Tetragonal Sc6Ru2Li3Ag from first principles

Sc6Ru2Li3Ag was built from Sc3RuAg2 (P4/mmm) by replacing 75% of the Ag by Li in an ordered pattern.

How was it computed?
The DFT code relaxed the cell in r2SCAN, with the DFT code's soft PAW datasets, plane waves to 500 eV, Gaussian smearing of 0.1 eV. A copy was also relaxed with PBEsol and the machine-learned potential PET-OMat-S.

Computing times, on virtual CPUs of a shared AMD EPYC server
Method | k-points | One run
r2SCAN | 6×6×6 | 75 s on 1 CPU
PBEsol | 6×6×6 | 41 s on 1 CPU
r2SCAN+rVV10 | 6×6×6 | 47 s on 1 CPU
PET-OMat-S | n/a | under 1 s on 1 CPU
One run is the wall time to compute the 12-atom cell from scratch, at fixed geometry with those k-points, plus any analysis of its bands, orbitals and charges, which differs between methods.

The density of states is a broadened average over interpolated bands, and can be 20% or more from the value at the Fermi level itself.

Where are the atoms?
The crystal is tetragonal (I4mm). Its primitive cell in extended XYZ format, in Å:
12
Lattice="0 0 4.6214 0 -4.6214 0 10.9433 2.3107 -2.3107" pbc="T T T"
Sc 0.189 0 0
Sc 0.189 -2.311 2.311
Sc 3.869 0 0
Sc 3.869 -2.311 2.311
Sc 6.89 0 0
Sc 6.89 -2.311 2.311
Ru 5.413 -2.311 0
Ru 5.396 0 2.311
Ag 1.925 -2.311 0
Li 2.02 0 2.311
Li 9.057 -2.311 0
Li 9.011 0 2.311

What does the calculation predict?
Property | Method and value
Formation energy (eV/atom) | r2SCAN gives −0.247, PBEsol gives −0.214, PET-OMat-S gives −0.221
Volume per atom (Å³) | r2SCAN gives 19.48, PBEsol gives 18.84, PET-OMat-S gives 19.75
Bulk modulus (GPa) | PBEsol gives 51, PET-OMat-S gives 45
Density of states within 0.4 eV of E_F (states/eV per atom) | r2SCAN gives 0.77, PBEsol gives 0.86

It has no band gap in r2SCAN, and the states at the Fermi level are mainly Sc d.

What is known of its stability?
At 0 K, r2SCAN finds no imaginary vibration at the zone centre. Its r2SCAN energy of mixing from Sc3RuAg2 and Sc3RuLi2 in the P4/mmm structure is −16 meV/atom.